Relaxed structures: TiPtGe

A uniaxial stress strained TiPtGe along [110]. Positive strain is tensile. The atoms and the rest of the lattice relaxed, so that the only stress is the imposed one.

TiPtGe (F-43m), -0.75% uniaxial strain along [110], relaxed in r2SCAN (our DFT code):
{"group": "Imm2", "cell": {"a": 4.174, "b": 4.207, "c": 5.973}, "sites": [["Ge", "2a", 0, 0, 0.501], ["Pt", "2b", 0, 0.5, 0.7499], ["Ti", "2a", 0, 0, 0.9991]]}

TiPtGe (F-43m), -0.75% uniaxial strain along [110], relaxed in WC (GPAW):
{"group": "Imm2", "cell": {"a": 4.161, "b": 4.194, "c": 5.956}, "sites": [["Ge", "2a", 0, 0, 0.501], ["Pt", "2b", 0, 0.5, 0.7499], ["Ti", "2a", 0, 0, 0.999]]}

TiPtGe (F-43m), -0.75% uniaxial strain along [110], relaxed in mBEEF (VASP):
{"group": "Imm2", "cell": {"a": 4.15, "b": 4.192, "c": 5.927}, "sites": [["Ge", "2a", 0, 0, 0.4987], ["Pt", "2b", 0, 0.5, 0.2499], ["Ti", "2a", 0, 0, 0.0014]]}

TiPtGe (F-43m), +0.75% uniaxial strain along [110], relaxed in r2SCAN (our DFT code):
{"group": "Imm2", "cell": {"a": 4.204, "b": 4.237, "c": 5.922}, "sites": [["Ge", "2a", 0, 0, 0.4991], ["Pt", "2b", 0, 0.5, 0.2501], ["Ti", "2a", 0, 0, 0.0008]]}

TiPtGe (F-43m), +0.75% uniaxial strain along [110], relaxed in WC (GPAW):
{"group": "Imm2", "cell": {"a": 4.191, "b": 4.224, "c": 5.903}, "sites": [["Ge", "2a", 0, 0, 0.499], ["Pt", "2b", 0, 0.5, 0.2501], ["Ti", "2a", 0, 0, 0.0009]]}

TiPtGe (F-43m), +0.75% uniaxial strain along [110], relaxed in mBEEF (VASP):
{"group": "Imm2", "cell": {"a": 4.172, "b": 4.213, "c": 5.892}, "sites": [["Ge", "2a", 0, 0, 0.4985], ["Pt", "2b", 0, 0.5, 0.2499], ["Ti", "2a", 0, 0, 0.0016]]}

TiPtGe (F-43m), +1.5% uniaxial strain along [110], relaxed in r2SCAN (our DFT code):
{"group": "Imm2", "cell": {"a": 4.202, "b": 4.268, "c": 5.897}, "sites": [["Ge", "2a", 0, 0, 0.4983], ["Pt", "2b", 0, 0.5, 0.2501], ["Ti", "2a", 0, 0, 0.0016]]}

TiPtGe (F-43m), +1.5% uniaxial strain along [110], relaxed in WC (GPAW):
{"group": "Imm2", "cell": {"a": 4.19, "b": 4.256, "c": 5.878}, "sites": [["Ge", "2a", 0, 0, 0.4981], ["Pt", "2b", 0, 0.5, 0.2501], ["Ti", "2a", 0, 0, 0.0017]]}

TiPtGe (F-43m), +1.5% uniaxial strain along [110], relaxed in r2SCAN+D3(BJ)-ATM (our DFT code):
{"group": "Imm2", "cell": {"a": 4.191, "b": 4.257, "c": 5.881}, "sites": [["Ge", "2a", 0, 0, 0.4982], ["Pt", "2b", 0, 0.5, 0.2501], ["Ti", "2a", 0, 0, 0.0017]]}

TiPtGe (F-43m), +1.5% uniaxial strain along [110], relaxed in mBEEF (VASP):
{"group": "Imm2", "cell": {"a": 4.167, "b": 4.244, "c": 5.863}, "sites": [["Ge", "2a", 0, 0, 0.4972], ["Pt", "2b", 0, 0.5, 0.25], ["Ti", "2a", 0, 0, 0.0028]]}

TiPtGe (F-43m), +1.5% uniaxial strain along [110], other dimensions held, relaxed in r2SCAN (our DFT code):
{"group": "Imm2", "cell": {"a": 4.205, "b": 4.268, "c": 5.947}, "sites": [["Ge", "2a", 0, 0, 0.4983], ["Pt", "2b", 0, 0.5, 0.2501], ["Ti", "2a", 0, 0, 0.0016]]}

TiPtGe (F-43m), +1.5% uniaxial strain along [110], other dimensions held, relaxed in WC (GPAW):
{"group": "Imm2", "cell": {"a": 4.193, "b": 4.256, "c": 5.929}, "sites": [["Ge", "2a", 0, 0, 0.4982], ["Pt", "2b", 0, 0.5, 0.2501], ["Ti", "2a", 0, 0, 0.0017]]}

TiPtGe (F-43m), +1.5% uniaxial strain along [110], other dimensions held, relaxed in mBEEF (VASP):
{"group": "Imm2", "cell": {"a": 4.181, "b": 4.244, "c": 5.913}, "sites": [["Ge", "2a", 0, 0, 0.4983], ["Pt", "2b", 0, 0.5, 0.2498], ["Ti", "2a", 0, 0, 0.0018]]}
